Relaxed structures: Ba3CaW2O6F8

In Ba3CaW2O6F8, every Ca atom was replaced by Sr or Pb. Each began in the structure of Ba3CaW2O6F8, and the atoms and the lattice relaxed within its symmetry.

Ba3CaW2O6F8 (P1), relaxed in r2SCAN (VASP):
20
Lattice="5.5161 -4.6528 -0.051 5.6286 4.796 -0.0283 -4.129 -0.0383 5.7224" pbc="T T T"
Ca 5.47 -3.81 0.001
W 4.137 -0.268 0.231
F 9.069 -0.16 0.236
O 5.685 -0.63 0.968
F 4.322 1.662 1.008
Ba 7.247 1.785 1.01
O 3.028 -0.594 1.728
F 4.143 -3.263 2.028
F 0.459 -0.739 2.048
O 1.525 1.736 2.061
Ba 3.562 3.657 2.863
W 1.987 0.348 3.058
F 6.819 0.598 3.367
Ba 5.044 -1.561 3.784
F 2.241 -1.499 3.93
O 3.37 1.011 3.918
O 0.657 0.614 4.38
F 1.968 3.356 5.038
O -0.383 -1.84 5.147
F -1.766 0.612 5.183

Ba3SrW2O6F8 (P1), relaxed in PBEsol (VASP):
20
Lattice="5.633 -4.594 -0.0294 5.6713 4.6431 -0.0076 -4.1662 -0.0043 5.7472" pbc="T T T"
W 4.138 -0.283 0.264
F 9.152 -0.246 0.255
Ba 7.316 1.641 0.939
O 5.659 -0.815 0.981
F 4.428 1.564 1.119
O 2.992 -0.637 1.722
F 4.189 -3.221 2.106
F 0.493 -0.827 2.239
O 1.559 1.699 2.151
Ba 3.588 3.554 2.872
W 2.021 0.285 3.124
F 6.956 0.461 3.238
Ba 5.197 -1.541 3.797
O 3.469 0.919 3.912
F 2.335 -1.534 4.05
O 0.775 0.63 4.503
O -0.48 -1.759 5.111
F 2.028 3.312 5.075
F -1.672 0.749 5.202
Sr 1.457 -3.525 5.707

Ba3PbW2O6F8 (P1), relaxed in PBEsol (VASP):
20
Lattice="5.6451 -4.6143 -0.0102 5.6799 4.6603 -0.031 -4.1755 -0.0291 5.7908" pbc="T T T"
F 9.212 -0.261 0.217
W 4.159 -0.274 0.266
O 5.664 -0.777 1.03
Ba 7.331 1.653 0.956
F 4.424 1.594 1.107
O 2.975 -0.6 1.7
F 4.056 -3.276 2.181
O 1.569 1.742 2.245
F 0.499 -0.832 2.297
Ba 3.618 3.529 2.886
W 2.042 0.29 3.153
F 6.926 0.442 3.295
Ba 5.16 -1.632 3.795
O 3.509 0.898 3.931
F 2.381 -1.543 4.03
O 0.825 0.606 4.564
F 2.041 3.315 5.111
O -0.458 -1.788 5.166
F -1.63 0.716 5.173
Pb 1.4 -3.659 5.672

Ba3PbW2O6F8 (P1), held on the lattice of Ba3CaW2O6F8, relaxed in r2SCAN (VASP):
20
Lattice="5.5154 -4.654 -0.0517 5.6278 4.7972 -0.0297 -4.1294 -0.0387 5.7228" pbc="T T T"
W 4.126 -0.262 0.234
F 9.023 -0.199 0.235
O 5.64 -0.734 0.977
Ba 7.209 1.779 0.961
F 4.355 1.635 1.068
O 2.975 -0.594 1.689
F 3.98 -3.286 2.126
F 0.469 -0.759 2.178
O 1.565 1.777 2.16
Ba 3.559 3.639 2.83
W 2.023 0.343 3.086
F 6.76 0.55 3.239
Ba 5.037 -1.608 3.767
O 3.464 0.951 3.894
F 2.283 -1.515 3.961
O 0.778 0.653 4.469
F 1.98 3.395 5.022
O -0.454 -1.782 5.078
F -1.662 0.695 5.109
Pb 1.325 -3.704 5.611

Ba3PbW2O6F8 (P1), held on the lattice of Ba3CaW2O6F8, relaxed in PBEsol (VASP):
20
Lattice="5.4869 -4.6195 -0.0581 5.5965 4.7591 -0.0501 -4.1211 -0.0457 5.7063" pbc="T T T"
W 4.093 -0.253 0.229
F 8.97 -0.213 0.199
Ba 7.172 1.754 0.914
O 5.611 -0.739 0.97
F 4.333 1.619 1.081
O 2.944 -0.611 1.677
F 3.949 -3.272 2.106
O 1.536 1.763 2.135
F 0.456 -0.784 2.194
Ba 3.522 3.599 2.801
W 1.998 0.331 3.075
F 6.736 0.541 3.188
Ba 5.012 -1.589 3.707
O 3.45 0.955 3.862
F 2.286 -1.501 3.968
O 0.767 0.664 4.462
O -0.469 -1.782 5.041
F 1.959 3.362 4.985
F -1.666 0.698 5.09
Pb 1.293 -3.673 5.584
